Relaxed structures: Li3NbO4

Hydrostatic pressure was applied to Li3NbO4. The atoms and the lattice relaxed at each pressure.

Li3NbO4 (I4/mmm), relaxed in r2SCAN+SOC:
{"group": "I4/mmm", "cell": {"a": 4.106, "c": 8.455}, "sites": [["Li", "2a", 0, 0, 0], ["Li", "4d", 0, 0.5, 0.25], ["Nb", "2b", 0, 0, 0.5], ["O", "4c", 0, 0.5, 0], ["O", "4e", 0, 0, 0.2741]]}

Li3NbO4 (I4/mmm), at 1.5 GPa, relaxed in r2SCAN:
{"group": "I4/mmm", "cell": {"a": 4.097, "c": 8.372}, "sites": [["Li", "2a", 0, 0, 0], ["Li", "4d", 0, 0.5, 0.25], ["Nb", "2b", 0, 0, 0.5], ["O", "4c", 0, 0.5, 0], ["O", "4e", 0, 0, 0.272]]}

Li3NbO4 (I4/mmm), at 1.5 GPa, relaxed in PBEsol:
{"group": "I4/mmm", "cell": {"a": 4.088, "c": 8.352}, "sites": [["Li", "2a", 0, 0, 0], ["Li", "4d", 0, 0.5, 0.25], ["Nb", "2b", 0, 0, 0.5], ["O", "4c", 0, 0.5, 0], ["O", "4e", 0, 0, 0.2714]]}

Li3NbO4 (I4/mmm), at 1.5 GPa, relaxed in r2SCAN+SOC:
{"group": "I4/mmm", "cell": {"a": 4.097, "c": 8.372}, "sites": [["Li", "2a", 0, 0, 0], ["Li", "4d", 0, 0.5, 0.25], ["Nb", "2b", 0, 0, 0.5], ["O", "4c", 0, 0.5, 0], ["O", "4e", 0, 0, 0.272]]}

Li3NbO4 (I4/mmm), at 3 GPa, relaxed in r2SCAN+SOC:
{"group": "I4/mmm", "cell": {"a": 4.088, "c": 8.301}, "sites": [["Li", "2a", 0, 0, 0], ["Li", "4d", 0, 0.5, 0.25], ["Nb", "2b", 0, 0, 0.5], ["O", "4c", 0, 0.5, 0], ["O", "4e", 0, 0, 0.2702]]}

Li3NbO4 (I4/mmm), at 4.5 GPa, relaxed in r2SCAN:
{"group": "I4/mmm", "cell": {"a": 4.079, "c": 8.239}, "sites": [["Li", "2a", 0, 0, 0], ["Li", "4d", 0, 0.5, 0.25], ["Nb", "2b", 0, 0, 0.5], ["O", "4c", 0, 0.5, 0], ["O", "4e", 0, 0, 0.2686]]}

Li3NbO4 (I4/mmm), at 4.5 GPa, relaxed in PBEsol:
{"group": "I4/mmm", "cell": {"a": 4.07, "c": 8.216}, "sites": [["Li", "2a", 0, 0, 0], ["Li", "4d", 0, 0.5, 0.25], ["Nb", "2b", 0, 0, 0.5], ["O", "4c", 0, 0.5, 0], ["O", "4e", 0, 0, 0.2679]]}

Li3NbO4 (I4/mmm), at 4.5 GPa, relaxed in r2SCAN+SOC:
{"group": "I4/mmm", "cell": {"a": 4.079, "c": 8.239}, "sites": [["Li", "2a", 0, 0, 0], ["Li", "4d", 0, 0.5, 0.25], ["Nb", "2b", 0, 0, 0.5], ["O", "4c", 0, 0.5, 0], ["O", "4e", 0, 0, 0.2686]]}

Li3NbO4 (I4/mmm), at 6 GPa, relaxed in r2SCAN+SOC:
{"group": "I4/mmm", "cell": {"a": 4.071, "c": 8.184}, "sites": [["Li", "2a", 0, 0, 0], ["Li", "4d", 0, 0.5, 0.25], ["Nb", "2b", 0, 0, 0.5], ["O", "4c", 0, 0.5, 0], ["O", "4e", 0, 0, 0.2671]]}
